Relaxed structures: CaCo6As4

In CaCo6As4, one Co atom in 18 (11-fold site) was replaced by Fe, Pd or Ir. All runs used one cell of 33 atoms, in which the atoms and the lattice relaxed.

Fe substituting for Co (11-fold site) in CaCo6As4 (P-6m2), 1 in 18, spin-polarized, relaxed in r2SCAN:
33
Lattice="3.4077 5.9023 -3.701 3.392 -5.8932 -3.7009 -6.7997 -0.009 -3.7009" pbc="T T T"
Fe -1.215 -3.233 -7.402
Co 1.253 -3.141 -7.401
Ca -0.01 -0.012 -7.39
Co -3.388 0.457 -7.41
Co 3.408 0.472 -7.396
Co -2.097 2.706 -7.407
Co 2.107 2.722 -7.382
As 0.014 3.926 -7.4
As 1.499 -4.8 -5.559
Co -3.403 -3.456 -5.55
Co -2.122 -1.225 -5.554
Co 2.121 -1.218 -5.563
Co 4.684 -1.218 -5.553
As -4.922 1.066 -5.599
As 1.886 1.092 -5.551
As 4.919 1.095 -5.551
Co -0.003 2.44 -5.554
As -3.385 3.734 -5.597
As 3.405 3.723 -5.552
Co -1.272 4.669 -5.551
As -1.534 -4.829 -5.505
Co 3.392 -3.443 -5.548
As 0.008 -2.163 -5.504
Co -4.684 -1.237 -5.54
As -1.893 1.093 -5.544
Co 1.293 4.685 -5.548
Co 1.302 -3.187 -3.692
As 3.387 -1.955 -3.701
Ca -0.012 0.007 -3.701
Co -3.453 0.477 -3.701
Co 2.104 2.717 -3.721
As 0.015 3.927 -3.703
Ca 0.005 0.015 -0.012

Fe substituting for Co (11-fold site) in CaCo6As4 (P-6m2), 1 in 18, spin-polarized, relaxed in PBEsol:
33
Lattice="3.3621 5.8233 -3.5876 3.3744 -5.8304 -3.5877 -6.7365 0.0071 -3.5877" pbc="T T T"
Ca -3.357 -5.82 -7.172
Fe -1.302 -3.131 -7.175
As -3.356 -1.945 -7.175
Ca -0.001 -0.006 -7.179
Co 3.366 0.418 -7.175
Co -2.054 2.706 -7.176
Co 2.041 2.698 -7.163
As -0.008 3.887 -7.172
As -1.459 -4.717 -5.384
As 1.474 -4.731 -5.376
Co -3.369 -3.429 -5.376
Co 3.372 -3.437 -5.386
As -0.006 -2.203 -5.384
Co -4.663 -1.185 -5.384
Co -2.074 -1.195 -5.377
Co 2.069 -1.2 -5.379
Co 4.66 -1.198 -5.387
As -4.832 1.113 -5.379
As -1.902 1.096 -5.387
As 1.9 1.093 -5.382
As 4.83 1.094 -5.381
Co -0.004 2.39 -5.382
As -3.381 3.629 -5.379
As 3.365 3.631 -5.381
Co -1.306 4.636 -5.381
Co 1.291 4.631 -5.381
Co 1.318 -3.122 -3.589
Ca 0.001 0 -3.588
Co -3.347 0.427 -3.589
Co 3.363 0.419 -3.587
Co -2.043 2.685 -3.586
Co 2.046 2.707 -3.6
As -0.008 3.886 -3.591

Fe substituting for Co (11-fold site) in CaCo6As4 (P-6m2), 1 in 18, spin-polarized, relaxed in r2SCAN+rVV10:
33
Lattice="3.3947 5.8798 -3.6793 3.3814 -5.8723 -3.6797 -6.7762 -0.0078 -3.6797" pbc="T T T"
Fe -1.217 -3.218 -7.359
Co 1.252 -3.131 -7.359
Co -3.377 0.45 -7.369
Co 3.395 0.462 -7.354
Co -2.085 2.701 -7.365
As 0.013 3.911 -7.356
Ca -0.01 -0.012 -7.348
Co 2.094 2.714 -7.338
As -4.902 1.066 -5.568
As -3.374 3.716 -5.566
As -1.524 -4.809 -5.473
As 1.492 -4.782 -5.524
Co -3.388 -3.446 -5.521
Co 3.381 -3.435 -5.516
As 0.007 -2.16 -5.471
Co -4.671 -1.229 -5.508
Co -2.111 -1.219 -5.523
Co 2.111 -1.213 -5.531
Co 4.671 -1.215 -5.518
As -1.889 1.091 -5.515
As 1.883 1.09 -5.519
As 4.898 1.092 -5.519
Co -0.004 2.427 -5.521
As 3.392 3.704 -5.519
Co -1.273 4.655 -5.519
Co 1.291 4.669 -5.518
Co 1.303 -3.173 -3.67
As 3.374 -1.948 -3.68
Ca -0.013 0.007 -3.68
Co -3.439 0.473 -3.68
Co 2.091 2.709 -3.701
As 0.014 3.913 -3.682
Ca 0.005 0.015 -0.011

Pd substituting for Co (11-fold site) in CaCo6As4 (P-6m2), 1 in 18, relaxed in r2SCAN:
33
Lattice="3.4023 5.893 -3.6354 3.3898 -5.8853 -3.6346 -6.7917 -0.007 -3.6346" pbc="T T T"
Pd -1.345 -3.151 -7.27
Ca -0.03 -0.031 -7.253
Co 3.408 0.42 -7.262
Co -2.049 2.725 -7.278
Co 2.07 2.736 -7.254
As 1.465 -4.775 -5.456
Co 3.384 -3.471 -5.464
Co 2.102 -1.189 -5.47
Co 4.708 -1.195 -5.473
As -4.886 1.047 -5.525
As 1.908 1.113 -5.46
As 4.889 1.106 -5.453
Co 0.002 2.415 -5.46
As -3.347 3.712 -5.532
Co -1.279 4.667 -5.453
As -1.499 -4.842 -5.373
Co -3.403 -3.486 -5.431
As 0.04 -2.177 -5.38
Co -4.711 -1.232 -5.434
Co -2.093 -1.201 -5.44
As -1.923 1.113 -5.448
As 3.393 3.685 -5.446
Co 1.312 4.684 -5.446
Ca 3.402 -5.843 -3.651
Co 3.404 0.429 -3.653
Co 2.068 2.732 -3.652
Co 1.331 -3.162 -3.617
As -3.384 -1.974 -3.634
As 3.308 -1.91 -3.635
Ca -0.031 0.018 -3.635
Co -3.397 0.387 -3.627
Co -2.034 2.749 -3.643
As 0.018 3.918 -3.636

Pd substituting for Co (11-fold site) in CaCo6As4 (P-6m2), 1 in 18, relaxed in PBEsol:
33
Lattice="3.3839 5.861 -3.6142 3.3715 -5.8534 -3.6134 -6.7549 -0.0069 -3.6134" pbc="T T T"
Pd -1.335 -3.136 -7.227
Ca -0.029 -0.028 -7.21
Co 3.391 0.421 -7.217
Co -2.04 2.707 -7.237
Co 2.064 2.72 -7.216
As -4.854 1.047 -5.493
As -3.331 3.686 -5.5
As 1.451 -4.746 -5.425
Co -3.383 -3.466 -5.404
Co 3.366 -3.452 -5.429
Co -4.686 -1.224 -5.399
Co -2.083 -1.195 -5.412
Co 2.089 -1.183 -5.442
Co 4.682 -1.19 -5.437
As -1.919 1.11 -5.416
As 1.904 1.11 -5.427
As 4.857 1.104 -5.421
Co 0.002 2.401 -5.427
As 3.375 3.657 -5.414
Co -1.272 4.642 -5.421
Co 1.306 4.659 -5.415
As -1.485 -4.811 -5.341
As 0.038 -2.173 -5.347
Ca 3.382 -5.814 -3.63
Co 1.321 -3.149 -3.596
As -3.365 -1.963 -3.612
As 3.291 -1.9 -3.614
Ca -0.03 0.018 -3.614
Co -3.38 0.393 -3.608
Co 3.387 0.431 -3.632
Co -2.03 2.731 -3.619
Co 2.061 2.715 -3.626
As 0.018 3.896 -3.615

Pd substituting for Co (11-fold site) in CaCo6As4 (P-6m2), 1 in 18, relaxed in r2SCAN+rVV10:
33
Lattice="3.3918 5.8748 -3.6239 3.3789 -5.8669 -3.6231 -6.7703 -0.0072 -3.6231" pbc="T T T"
Co -2.042 2.717 -7.255
Pd -1.341 -3.141 -7.246
Ca -0.03 -0.031 -7.23
Co 3.397 0.418 -7.239
Co 2.064 2.728 -7.232
Co 2.095 -1.185 -5.454
Co 4.693 -1.191 -5.455
As -4.87 1.044 -5.507
As -3.337 3.701 -5.514
As -1.494 -4.827 -5.356
As 1.46 -4.76 -5.439
Co -3.392 -3.475 -5.415
Co 3.373 -3.46 -5.446
As 0.04 -2.171 -5.363
Co -4.697 -1.229 -5.416
Co -2.087 -1.198 -5.424
As -1.918 1.109 -5.431
As 1.902 1.109 -5.442
As 4.873 1.103 -5.435
Co 0.002 2.407 -5.442
As 3.382 3.674 -5.428
Co -1.275 4.653 -5.435
Co 1.308 4.67 -5.429
Ca 3.391 -5.825 -3.64
Co 1.327 -3.152 -3.605
As -3.373 -1.968 -3.622
As 3.298 -1.904 -3.623
Ca -0.031 0.018 -3.623
Co -3.387 0.386 -3.616
Co 3.394 0.427 -3.641
Co -2.028 2.741 -3.631
Co 2.061 2.724 -3.639
As 0.018 3.906 -3.625

Ir substituting for Co (11-fold site) in CaCo6As4 (P-6m2), 1 in 18, relaxed in r2SCAN:
33
Lattice="3.3891 5.87 -3.6333 3.4006 -5.877 -3.6338 -6.79 0.0065 -3.6338" pbc="T T T"
Ca -3.366 -5.824 -7.275
Ir -1.31 -3.157 -7.267
Ca -0.029 -0.044 -7.26
Co 3.406 0.411 -7.258
Co -2.054 2.722 -7.276
As 0 3.914 -7.262
Co 2.049 2.722 -7.226
Co 3.395 -3.461 -5.457
Co 2.085 -1.2 -5.468
Co 4.697 -1.205 -5.463
As -4.884 1.086 -5.521
As -1.911 1.103 -5.464
As 1.9 1.099 -5.456
As 4.881 1.095 -5.45
Co -0.004 2.409 -5.456
As -3.38 3.694 -5.527
Co -1.304 4.666 -5.45
As -1.489 -4.797 -5.375
As 1.489 -4.774 -5.437
Co -3.398 -3.459 -5.438
As 0.018 -2.191 -5.38
Co -4.709 -1.2 -5.433
Co -2.095 -1.204 -5.444
As 3.387 3.674 -5.444
Co 1.3 4.669 -5.445
Co 2.056 2.734 -3.675
Co 1.329 -3.151 -3.623
As 3.322 -1.918 -3.634
Ca -0.029 0.017 -3.634
Co -3.342 0.401 -3.638
Co 3.393 0.424 -3.644
Co -2.018 2.694 -3.629
As -0.001 3.912 -3.639

Ir substituting for Co (11-fold site) in CaCo6As4 (P-6m2), 1 in 18, relaxed in PBEsol:
33
Lattice="3.3724 5.8412 -3.614 3.3812 -5.8465 -3.6143 -6.7538 0.005 -3.6143" pbc="T T T"
Ca -3.35 -5.796 -7.237
Ir -1.303 -3.142 -7.228
Ca -0.029 -0.043 -7.22
Co 3.388 0.413 -7.217
Co -2.045 2.705 -7.239
Co 2.045 2.708 -7.192
As 0.003 3.895 -7.223
As -4.852 1.081 -5.494
As -3.359 3.668 -5.499
As 1.473 -4.745 -5.41
Co -3.379 -3.443 -5.41
Co 3.375 -3.443 -5.426
Co -4.684 -1.196 -5.402
Co -2.085 -1.197 -5.417
Co 2.074 -1.192 -5.441
Co 4.673 -1.199 -5.433
As -1.908 1.102 -5.433
As 1.897 1.097 -5.427
As 4.85 1.094 -5.421
Co -0.004 2.396 -5.427
As 3.371 3.65 -5.415
Co -1.295 4.641 -5.421
Co 1.295 4.646 -5.415
As -1.475 -4.772 -5.344
As 0.019 -2.185 -5.349
Co 2.05 2.717 -3.65
Co 1.319 -3.139 -3.601
As 3.303 -1.907 -3.614
Ca -0.029 0.017 -3.614
Co -3.331 0.404 -3.615
Co 3.378 0.427 -3.627
Co -2.016 2.682 -3.613
As 0.001 3.891 -3.619

Ir substituting for Co (11-fold site) in CaCo6As4 (P-6m2), 1 in 18, relaxed in r2SCAN+rVV10:
33
Lattice="3.3789 5.8525 -3.6222 3.3894 -5.8589 -3.6226 -6.7687 0.0059 -3.6226" pbc="T T T"
Ca -3.356 -5.806 -7.253
Co -2.046 2.713 -7.254
Ir -1.308 -3.147 -7.245
Ca -0.029 -0.044 -7.237
Co 3.395 0.409 -7.235
Co 2.043 2.715 -7.205
As 0.001 3.902 -7.239
Co 2.078 -1.195 -5.452
As -4.868 1.082 -5.505
As -3.368 3.683 -5.51
As -1.484 -4.783 -5.357
As 1.484 -4.759 -5.421
Co 3.384 -3.451 -5.44
Co -3.387 -3.449 -5.421
As 0.018 -2.184 -5.363
Co -4.694 -1.197 -5.416
Co -2.088 -1.2 -5.427
Co 4.683 -1.201 -5.446
As -1.906 1.1 -5.447
As 1.895 1.096 -5.44
As 4.866 1.092 -5.434
Co -0.004 2.401 -5.439
As 3.377 3.663 -5.427
Co -1.3 4.652 -5.434
Co 1.297 4.655 -5.428
Co 2.05 2.725 -3.663
Co 1.325 -3.142 -3.611
As 3.311 -1.912 -3.622
Ca -0.029 0.017 -3.622
Co -3.334 0.399 -3.626
Co 3.383 0.423 -3.634
Co -2.013 2.688 -3.619
As 0 3.9 -3.628
